Cs3PBr6 (Fm-3m)

The starting structure is that of Cs3AsBr6 (Fm-3m), with As replaced by P.

Method
We optimised the atoms and lattice with plane-wave PBE in GPAW, keeping the symmetry. We then ran the hybrid B3LYP (VASP) and r2SCAN (VASP) on the result. For comparison we relaxed it with the machine-learned potential SevenNet-0.

Computing times, on virtual CPUs of a shared server
Method | k-points | One run
PBE (GPAW) | 4×4×4 | 2.8 min on 2 CPUs
r2SCAN (VASP) | 4×4×4 | not given
B3LYP (VASP) | 2×2×2 | not given
SevenNet-0 | n/a | under 1 s on 1 CPU
One run is the wall time to compute the 10-atom cell from scratch, at fixed geometry with those k-points, plus any analysis of its bands, orbitals and charges, which differs between methods.

A machine-learned potential finds that this structure, once disturbed, distorts and gains at least 19 meV per atom. The formation energy's elemental references include the Br2 molecule and orthorhombic P.

Properties
Property | Method and value
Band gap (eV) | PBE gives 2.57, B3LYP gives 3.77, r2SCAN gives 2.82
Formation energy (eV/atom) | PBE gives −1.268, SevenNet-0 gives −1.245
Volume per atom (Å³) | PBE gives 43.08, SevenNet-0 gives 42.19
Harmonic-mean electron mass (m_e) | PBE gives 0.554
Harmonic-mean hole mass (m_e) | PBE gives 0.81

In PBE the gap is direct; the valence edge is mainly Br p and P s; the conduction edge is mainly P p and Br p. Local-orbital vdW-DF-cx in the program SIESTA disagrees on the harmonic-mean hole mass, giving 0.55 m_e.

Stability
At 0 K, SevenNet-0 finds it unstable, with imaginary vibration at the zone centre (down to 29i cm⁻¹).

Structure
The crystal is cubic (Fm-3m). Its primitive cell in POSCAR format:
Cs3PBr6
1.0
0 5.9946 5.9946
5.9946 0 5.9946
5.9946 5.9946 0
P Br Cs
1 6 3
Direct
0 0 0
0.7837 0.2163 0.2163
0.2163 0.2163 0.7837
0.2163 0.7837 0.7837
0.2163 0.7837 0.2163
0.7837 0.2163 0.7837
0.7837 0.7837 0.2163
0.75 0.75 0.75
0.25 0.25 0.25
0.5 0.5 0.5

P has 6 Br at 2.59 Å.